Relaxed structures: Sn3N4

In Sn3N4, every N atom was replaced by P, As or Sb. Each began in the structure of Sn3N4, and the atoms and the lattice relaxed within its symmetry.

Sn3As4 (P63/m), unstable to distortion according to a learned potential, relaxed in PBE (VASP):
{"group": "P6_3/m", "cell": {"a": 11.206, "c": 4.332}, "sites": [["As", "2d", "1/3", "2/3", 0.75], ["As", "6h", 0.045, 0.4053, 0.25], ["Sn", "6h", 0.1825, 0.3931, 0.75]]}
